Relaxed structures: Zr3PdNi3As4

In Zr3PdNi3As4, every As atom was replaced by P or Bi. Each began in the structure of Zr3PdNi3As4, and the atoms and the lattice relaxed within its symmetry.

Zr3PdNi3As4 (Pm), relaxed in PBEsol (VASP):
{"group": "Pm", "cell": {"a": 6.44, "b": 3.823, "c": 7.254, "beta": 91.43}, "sites": [["As", "1a", 0.214, 0, 0.698], ["As", "1a", 0.7503, 0, 0.4764], ["As", "1b", 0.2177, 0.5, 0.199], ["As", "1b", 0.7132, 0.5, 0.9222], ["Ni", "1a", 0.1243, 0, 0.3805], ["Ni", "1a", 0.5915, 0, 0.7709], ["Ni", "1b", 0.3372, 0.5, 0.8838], ["Pd", "1b", 0.8321, 0.5, 0.2722], ["Zr", "1a", 0.5081, 0, 0.1415], ["Zr", "1a", 0.9986, 0, 0.9971], ["Zr", "1b", 0.4511, 0.5, 0.5187]]}

Zr3PdNi3As4 (Pm), relaxed in SOGGA (VASP):
{"group": "Pm", "cell": {"a": 6.413, "b": 3.809, "c": 7.235, "beta": 91.48}, "sites": [["As", "1a", 0.2132, 0, 0.6974], ["As", "1a", 0.7523, 0, 0.4778], ["As", "1b", 0.2174, 0.5, 0.1984], ["As", "1b", 0.7127, 0.5, 0.9222], ["Ni", "1a", 0.1242, 0, 0.3801], ["Ni", "1a", 0.5909, 0, 0.771], ["Ni", "1b", 0.3366, 0.5, 0.8834], ["Pd", "1b", 0.8328, 0.5, 0.2728], ["Zr", "1a", 0.5083, 0, 0.1421], ["Zr", "1a", 0.9984, 0, 0.997], ["Zr", "1b", 0.4515, 0.5, 0.5181]]}

Zr3PdNi3P4 (Pm), relaxed in PBEsol (VASP):
{"group": "Pm", "cell": {"a": 6.305, "b": 3.713, "c": 7.008, "beta": 92.24}, "sites": [["Ni", "1a", 0.1252, 0, 0.3841], ["Ni", "1a", 0.6056, 0, 0.7689], ["Ni", "1b", 0.3289, 0.5, 0.8827], ["P", "1a", 0.2317, 0, 0.6989], ["P", "1a", 0.7502, 0, 0.4747], ["P", "1b", 0.2103, 0.5, 0.1979], ["P", "1b", 0.6996, 0.5, 0.9308], ["Pd", "1b", 0.8373, 0.5, 0.2784], ["Zr", "1a", 0.5016, 0, 0.1445], ["Zr", "1a", 0.9946, 0, 0.9834], ["Zr", "1b", 0.4533, 0.5, 0.5159]]}

Zr3PdNi3P4 (Pm), relaxed in SOGGA (VASP):
{"group": "Pm", "cell": {"a": 6.279, "b": 3.699, "c": 6.988, "beta": 92.29}, "sites": [["Ni", "1a", 0.1247, 0, 0.3839], ["Ni", "1a", 0.6046, 0, 0.7692], ["Ni", "1b", 0.3288, 0.5, 0.8823], ["P", "1a", 0.2312, 0, 0.6983], ["P", "1a", 0.7524, 0, 0.476], ["P", "1b", 0.2099, 0.5, 0.1974], ["P", "1b", 0.6991, 0.5, 0.9308], ["Pd", "1b", 0.8376, 0.5, 0.2786], ["Zr", "1a", 0.5017, 0, 0.145], ["Zr", "1a", 0.9944, 0, 0.9833], ["Zr", "1b", 0.4538, 0.5, 0.5154]]}

Zr3PdNi3Bi4 (Pm), relaxed in PBEsol (VASP):
{"group": "Pm", "cell": {"a": 6.915, "b": 4.281, "c": 7.529, "beta": 92.97}, "sites": [["Bi", "1a", 0.2041, 0, 0.2609], ["Bi", "1a", 0.7919, 0, 0.5454], ["Bi", "1b", 0.1961, 0.5, 0.7841], ["Bi", "1b", 0.7615, 0.5, 0.1395], ["Ni", "1a", 0.2019, 0, 0.5998], ["Ni", "1a", 0.5812, 0, 0.2377], ["Ni", "1b", 0.3761, 0.5, 0.1116], ["Pd", "1b", 0.7242, 0.5, 0.7647], ["Zr", "1a", 0.4889, 0, 0.8941], ["Zr", "1a", 0.9559, 0, 0.9333], ["Zr", "1b", 0.4564, 0.5, 0.4685]]}

Zr3PdNi3Bi4 (Pm), relaxed in SOGGA (VASP):
{"group": "Pm", "cell": {"a": 6.842, "b": 4.274, "c": 7.52, "beta": 92.98}, "sites": [["Bi", "1a", 0.2028, 0, 0.2626], ["Bi", "1a", 0.7927, 0, 0.545], ["Bi", "1b", 0.1944, 0.5, 0.7827], ["Bi", "1b", 0.7609, 0.5, 0.1397], ["Ni", "1a", 0.2004, 0, 0.6001], ["Ni", "1a", 0.5817, 0, 0.2367], ["Ni", "1b", 0.3721, 0.5, 0.1107], ["Pd", "1b", 0.7299, 0.5, 0.7648], ["Zr", "1a", 0.4884, 0, 0.893], ["Zr", "1a", 0.9575, 0, 0.9355], ["Zr", "1b", 0.4574, 0.5, 0.4688]]}

Zr3PdNi3P4 (Pm), held on the lattice of Zr3PdNi3As4, relaxed in r2SCAN (VASP):
{"group": "Pm", "cell": {"a": 6.514, "b": 3.856, "c": 7.275, "beta": 91.42}, "sites": [["Ni", "1a", 0.1349, 0, 0.3776], ["Ni", "1a", 0.603, 0, 0.7703], ["Ni", "1b", 0.3373, 0.5, 0.8877], ["P", "1a", 0.2386, 0, 0.7064], ["P", "1a", 0.7299, 0, 0.4641], ["P", "1b", 0.2127, 0.5, 0.2007], ["P", "1b", 0.7022, 0.5, 0.9312], ["Pd", "1b", 0.8338, 0.5, 0.2757], ["Zr", "1a", 0.5014, 0, 0.1415], ["Zr", "1a", 0.9959, 0, 0.986], ["Zr", "1b", 0.4486, 0.5, 0.519]]}

Zr3PdNi3P4 (Pm), held on the lattice of Zr3PdNi3As4, relaxed in PBEsol (VASP):
{"group": "Pm", "cell": {"a": 6.44, "b": 3.823, "c": 7.254, "beta": 91.43}, "sites": [["Ni", "1a", 0.1288, 0, 0.3818], ["Ni", "1a", 0.6034, 0, 0.7689], ["Ni", "1b", 0.3364, 0.5, 0.8854], ["P", "1a", 0.2365, 0, 0.7044], ["P", "1a", 0.7376, 0, 0.4653], ["P", "1b", 0.2112, 0.5, 0.2], ["P", "1b", 0.7014, 0.5, 0.9315], ["Pd", "1b", 0.8348, 0.5, 0.2761], ["Zr", "1a", 0.5016, 0, 0.142], ["Zr", "1a", 0.9968, 0, 0.9882], ["Zr", "1b", 0.4497, 0.5, 0.5167]]}

Zr3PdNi3P4 (Pm), held on the lattice of Zr3PdNi3As4, relaxed in SOGGA (VASP):
{"group": "Pm", "cell": {"a": 6.413, "b": 3.809, "c": 7.235, "beta": 91.48}, "sites": [["Ni", "1a", 0.1269, 0, 0.3827], ["Ni", "1a", 0.6032, 0, 0.7689], ["Ni", "1b", 0.3362, 0.5, 0.8847], ["P", "1a", 0.2362, 0, 0.7038], ["P", "1a", 0.7404, 0, 0.4663], ["P", "1b", 0.2106, 0.5, 0.1995], ["P", "1b", 0.7009, 0.5, 0.9313], ["Pd", "1b", 0.8354, 0.5, 0.2762], ["Zr", "1a", 0.5015, 0, 0.1425], ["Zr", "1a", 0.9967, 0, 0.9883], ["Zr", "1b", 0.4502, 0.5, 0.5161]]}
